Relaxed structures: In6P4SbAs

In In6P4SbAs, every In atom was replaced by Al or Ga. Each began in the structure of In6P4SbAs, and the atoms and the lattice relaxed within its symmetry.

In6P4SbAs (C222), relaxed in vdW-DF-C09 (SIESTA):
{"group": "C222", "cell": {"a": 6.069, "b": 18.191, "c": 6.07}, "sites": [["As", "2a", 0, 0, 0], ["In", "4k", 0.25, 0.25, 0.7442], ["In", "8l", 0.242, 0.0907, 0.2393], ["P", "4g", 0, 0.3283, 0], ["P", "4h", 0, 0.1693, 0.5], ["Sb", "2c", 0, 0.5, 0.5]]}

Al6P4SbAs (C222), relaxed in PBEsol (our DFT code):
{"group": "C222", "cell": {"a": 5.619, "b": 16.819, "c": 5.618}, "sites": [["Al", "4k", 0.25, 0.25, 0.7442], ["Al", "8l", 0.2399, 0.0917, 0.2378], ["As", "2a", 0, 0, 0], ["P", "4g", 0, 0.3279, 0], ["P", "4h", 0, 0.1698, 0.5], ["Sb", "2c", 0, 0.5, 0.5]]}

Al6P4SbAs (C222), relaxed in HSE06 (our DFT code):
{"group": "C222", "cell": {"a": 5.624, "b": 16.852, "c": 5.623}, "sites": [["Al", "4k", 0.25, 0.25, 0.7446], ["Al", "8l", 0.2401, 0.0916, 0.2383], ["As", "2a", 0, 0, 0], ["P", "4g", 0, 0.3281, 0], ["P", "4h", 0, 0.1699, 0.5], ["Sb", "2c", 0, 0.5, 0.5]]}

Al6P4SbAs (C222), relaxed in vdW-DF-C09 (SIESTA):
{"group": "C222", "cell": {"a": 5.66, "b": 16.95, "c": 5.659}, "sites": [["Al", "4k", 0.25, 0.25, 0.7442], ["Al", "8l", 0.2401, 0.0916, 0.238], ["As", "2a", 0, 0, 0], ["P", "4g", 0, 0.3279, 0], ["P", "4h", 0, 0.1698, 0.5], ["Sb", "2c", 0, 0.5, 0.5]]}

Ga6P4SbAs (C222), relaxed in PBEsol (our DFT code):
{"group": "C222", "cell": {"a": 5.586, "b": 16.753, "c": 5.585}, "sites": [["As", "2a", 0, 0, 0], ["Ga", "4k", 0.25, 0.25, 0.7441], ["Ga", "8l", 0.2408, 0.0914, 0.2388], ["P", "4g", 0, 0.3283, 0], ["P", "4h", 0, 0.1696, 0.5], ["Sb", "2c", 0, 0.5, 0.5]]}

Ga6P4SbAs (C222), relaxed in vdW-DF-C09 (SIESTA):
{"group": "C222", "cell": {"a": 5.641, "b": 16.927, "c": 5.639}, "sites": [["As", "2a", 0, 0, 0], ["Ga", "4k", 0.25, 0.25, 0.7442], ["Ga", "8l", 0.2411, 0.0913, 0.239], ["P", "4g", 0, 0.3283, 0], ["P", "4h", 0, 0.1696, 0.5], ["Sb", "2c", 0, 0.5, 0.5]]}

Ga6P4SbAs (C222), held on the lattice of In6P4SbAs, relaxed in r2SCAN (our DFT code):
{"group": "C222", "cell": {"a": 6.049, "b": 18.131, "c": 6.048}, "sites": [["As", "2a", 0, 0, 0], ["Ga", "4k", 0.25, 0.25, 0.7454], ["Ga", "8l", 0.2418, 0.0905, 0.2411], ["P", "4g", 0, 0.3291, 0], ["P", "4h", 0, 0.17, 0.5], ["Sb", "2c", 0, 0.5, 0.5]]}

Ga6P4SbAs (C222), held on the lattice of In6P4SbAs, relaxed in PBEsol (our DFT code):
{"group": "C222", "cell": {"a": 6.018, "b": 18.043, "c": 6.019}, "sites": [["As", "2a", 0, 0, 0], ["Ga", "4k", 0.25, 0.25, 0.7455], ["Ga", "8l", 0.2417, 0.0907, 0.241], ["P", "4g", 0, 0.329, 0], ["P", "4h", 0, 0.17, 0.5], ["Sb", "2c", 0, 0.5, 0.5]]}

Ga6P4SbAs (C222), held on the lattice of In6P4SbAs, relaxed in HSE06 (our DFT code):
{"group": "C222", "cell": {"a": 6.042, "b": 18.125, "c": 6.041}, "sites": [["As", "2a", 0, 0, 0], ["Ga", "4k", 0.25, 0.25, 0.7455], ["Ga", "8l", 0.2421, 0.0903, 0.2414], ["P", "4g", 0, 0.3291, 0], ["P", "4h", 0, 0.1699, 0.5], ["Sb", "2c", 0, 0.5, 0.5]]}

Ga6P4SbAs (C222), held on the lattice of In6P4SbAs, relaxed in vdW-DF-C09 (SIESTA):
{"group": "C222", "cell": {"a": 6.069, "b": 18.19, "c": 6.07}, "sites": [["As", "2c", 0, 0.5, 0.5], ["Ga", "4k", 0.25, 0.25, 0.7547], ["Ga", "8l", 0.2419, 0.4095, 0.2589], ["P", "4g", 0, 0.3301, 0], ["P", "4h", 0, 0.171, 0.5], ["Sb", "2a", 0, 0, 0]]}
